Computed properties of NaMgHgSb (F-43m)

NaMgHgSb was modelled from NaCaHgSb (F-43m) by replacing Ca by Mg.

Structure relaxed by r2SCAN in the program VASP. Relaxed separately: PBEsol (VASP) and the machine-learned potential PET-OMAD-S.

Computing times, on virtual CPUs of a shared AMD EPYC server
Method | k-points | One run
r2SCAN (VASP) | 7×7×7 | 70 s on 1 CPU
PBEsol (VASP) | 7×7×7 | 24 s on 1 CPU
r2SCAN+rVV10 (VASP) | 7×7×7 | 3.8 min on 1 CPU
mTASK (VASP) | 7×7×7 | 48 s on 1 CPU
HSE06 (VASP) | 4×4×4 | 3.2 min on 2 CPUs
HSEsol (VASP) | 4×4×4 | 3.4 min on 2 CPUs
PET-OMAD-S | n/a | under 1 s on 1 CPU
One run is the wall time to compute the 4-atom cell from scratch, at fixed geometry with those k-points, plus any analysis of its bands, orbitals and charges, which differs between methods.

Spin-orbit coupling is left out of the properties listed below, though the crystal holds Hg and Sb. For the thermal conductivity, force constants were fitted to randomly displaced supercells, with k-meshes of their own, for the phonons' Boltzmann equation with three-phonon, four-phonon and isotope scattering. The crystal is perfect, ordered and at its 0 K volume, and conduction and scattering by electrons are left out. With r2SCAN or PBEsol, half of about 90 measured crystals came within a fifth and nine in ten within a factor of 2, not counting the softest and most anharmonic, for which no value is given. Heat that tunnels between modes is added, by Wigner's formula. Where no program gave Born charges under r2SCAN, PBEsol's were used, which in eleven tests changed a value by up to 4%. Where vibrations are sensitive to thermal motion, as here, PBEsol has typically come out a sixth too low. A random alloy can conduct several times less than an ordered one, and tens of times less if its masses differ widely.

The crystal is cubic, F-43m (No. 216), with a = 7.263 Å. Its sites are Na 4a (0, 0, 0); Mg 4b (0, 0, 1/2); Sb 4d (1/4, 1/4, 3/4); Hg 4c (1/4, 1/4, 1/4).

At 0 K, PBEsol finds no imaginary vibration at the zone centre.

Method | Band gap (eV) | Formation energy (eV/atom) | Volume per atom (Å³) | Mean lattice thermal conductivity at 300 K (W/(m K))
r2SCAN | 0.54 | −0.373 | 23.95 | 0.645
PBEsol | 0.29 | −0.336 | 23.38 | 0.685
PET-OMAD-S | n/a | −0.313 | 23.39 | n/a

In r2SCAN the gap is indirect; the valence edge is mainly Sb p and Hg s. mTASK in the program VASP disagrees on the band gap, giving 1.10 eV.